Relaxed structures: InAlPSb

The amount of Be in InAlPSb was varied, by putting it in place of one Al atom in cells of 28 and 16 atoms. In each cell the atoms and the lattice relaxed.

InAlPSb (R3m), relaxed in RPBE (GPAW):
{"group": "R3m", "cell": {"a": 4.345, "c": 21.15}, "sites": [["Al", "3a", 0, 0, 0.9928], ["In", "3a", 0, 0, 0.5069], ["P", "3a", 0, 0, 0.8796], ["Sb", "3a", 0, 0, 0.3708]]}

InAlPSb (R3m), relaxed in r2SCAN+rVV10 (VASP):
{"group": "R3m", "cell": {"a": 4.264, "c": 20.762}, "sites": [["Al", "3a", 0, 0, 0.0073], ["In", "3a", 0, 0, 0.4932], ["P", "3a", 0, 0, 0.1207], ["Sb", "3a", 0, 0, 0.6288]]}

Be substituting for Al in InAlPSb (R3m), 14.3% Be, relaxed in r2SCAN (VASP):
{"group": "R3", "cell": {"a": 11.183, "c": 20.872}, "sites": [["Al", "9b", 0.0494, 0.807, 0.2299], ["Al", "9b", 0.1438, 0.4247, 0.5637], ["Be", "3a", 0, 0, 0.5606], ["In", "3a", 0, 0, 0.079], ["In", "9b", 0.0475, 0.8103, 0.7426], ["In", "9b", 0.1462, 0.4334, 0.0799], ["P", "3a", 0, 0, 0.4581], ["P", "9b", 0.0473, 0.8084, 0.1173], ["P", "9b", 0.1429, 0.4286, 0.4512], ["Sb", "3a", 0, 0, 0.9437], ["Sb", "9b", 0.0436, 0.8225, 0.6075], ["Sb", "9b", 0.1437, 0.4281, 0.944]]}

Be substituting for Al in InAlPSb (R3m), 14.3% Be, relaxed in PBEsol (Quantum ESPRESSO):
{"group": "R3", "cell": {"a": 11.115, "c": 20.766}, "sites": [["Al", "9b", 0.0495, 0.8066, 0.23], ["Al", "9b", 0.1441, 0.4242, 0.564], ["Be", "3a", 0, 0, 0.5609], ["In", "3a", 0, 0, 0.079], ["In", "9b", 0.0474, 0.8103, 0.7425], ["In", "9b", 0.1463, 0.4337, 0.0799], ["P", "3a", 0, 0, 0.4585], ["P", "9b", 0.0474, 0.8083, 0.1169], ["P", "9b", 0.1429, 0.4286, 0.4509], ["Sb", "3a", 0, 0, 0.9439], ["Sb", "9b", 0.043, 0.8238, 0.6075], ["Sb", "9b", 0.1438, 0.4282, 0.9442]]}

Be substituting for Al in InAlPSb (R3m), 14.3% Be, relaxed in RPBE (GPAW):
{"group": "R3", "cell": {"a": 11.356, "c": 21.184}, "sites": [["Al", "9b", 0.0525, 0.2421, 0.3886], ["Al", "9b", 0.1401, 0.716, 0.7224], ["Be", "3a", 0, 0, 0.7249], ["In", "3a", 0, 0, 0.2067], ["In", "9b", 0.0461, 0.2332, 0.8723], ["In", "9b", 0.1436, 0.7141, 0.2098], ["P", "3a", 0, 0, 0.8271], ["P", "9b", 0.0477, 0.2381, 0.501], ["P", "9b", 0.1417, 0.714, 0.8349], ["Sb", "3a", 0, 0, 0.3423], ["Sb", "9b", 0.0488, 0.2384, 0.0086], ["Sb", "9b", 0.1563, 0.7102, 0.3454]]}

Be substituting for Al in InAlPSb (R3m), 14.3% Be, relaxed in r2SCAN+rVV10 (VASP):
{"group": "R3", "cell": {"a": 11.147, "c": 20.817}, "sites": [["Al", "9b", 0.0527, 0.2421, 0.1029], ["Al", "9b", 0.1402, 0.7161, 0.4367], ["Be", "3a", 0, 0, 0.4394], ["In", "3a", 0, 0, 0.921], ["In", "9b", 0.046, 0.2332, 0.5868], ["In", "9b", 0.1435, 0.7141, 0.9241], ["P", "3a", 0, 0, 0.542], ["P", "9b", 0.0477, 0.238, 0.2155], ["P", "9b", 0.1417, 0.7141, 0.5494], ["Sb", "3a", 0, 0, 0.0561], ["Sb", "9b", 0.049, 0.2386, 0.7225], ["Sb", "9b", 0.1561, 0.7101, 0.0591]]}

Be substituting for Al in InAlPSb (R3m), 25% Be, relaxed in r2SCAN (VASP):
{"group": "R3m", "cell": {"a": 8.395, "c": 20.878}, "sites": [["Al", "9b", 0.0056, 0.5028, 0.5079], ["Be", "3a", 0, 0, 0.5122], ["In", "3a", 0, 0, 0.9923], ["In", "9b", 0.1694, 0.3388, 0.3273], ["P", "3a", 0, 0, 0.6147], ["P", "9b", 0.1673, 0.3346, 0.9533], ["Sb", "3a", 0, 0, 0.1275], ["Sb", "9b", 0.0211, 0.5105, 0.1294]]}

Be substituting for Al in InAlPSb (R3m), 25% Be, relaxed in PBEsol (Quantum ESPRESSO):
{"group": "R3m", "cell": {"a": 8.339, "c": 20.774}, "sites": [["Al", "9b", 0.0072, 0.5036, 0.5076], ["Be", "3a", 0, 0, 0.5119], ["In", "3a", 0, 0, 0.9927], ["In", "9b", 0.1695, 0.3391, 0.3273], ["P", "3a", 0, 0, 0.6144], ["P", "9b", 0.1674, 0.3347, 0.9536], ["Sb", "3a", 0, 0, 0.1276], ["Sb", "9b", 0.0238, 0.5119, 0.1292]]}

Be substituting for Al in InAlPSb (R3m), 25% Be, relaxed in RPBE (GPAW):
{"group": "R3m", "cell": {"a": 8.527, "c": 21.177}, "sites": [["Al", "9b", 0.0059, 0.503, 0.5078], ["Be", "3a", 0, 0, 0.5119], ["In", "3a", 0, 0, 0.9923], ["In", "9b", 0.1695, 0.339, 0.3272], ["P", "3a", 0, 0, 0.6141], ["P", "9b", 0.1673, 0.3346, 0.9532], ["Sb", "3a", 0, 0, 0.1279], ["Sb", "9b", 0.0217, 0.5109, 0.1298]]}

Be substituting for Al in InAlPSb (R3m), 25% Be, relaxed in r2SCAN+rVV10 (VASP):
{"group": "R3m", "cell": {"a": 8.368, "c": 20.824}, "sites": [["Al", "9b", 0.0057, 0.5029, 0.5079], ["Be", "3a", 0, 0, 0.5121], ["In", "3a", 0, 0, 0.9924], ["In", "9b", 0.1695, 0.339, 0.3274], ["P", "3a", 0, 0, 0.6147], ["P", "9b", 0.1674, 0.3348, 0.9534], ["Sb", "3a", 0, 0, 0.1273], ["Sb", "9b", 0.0215, 0.5107, 0.1293]]}
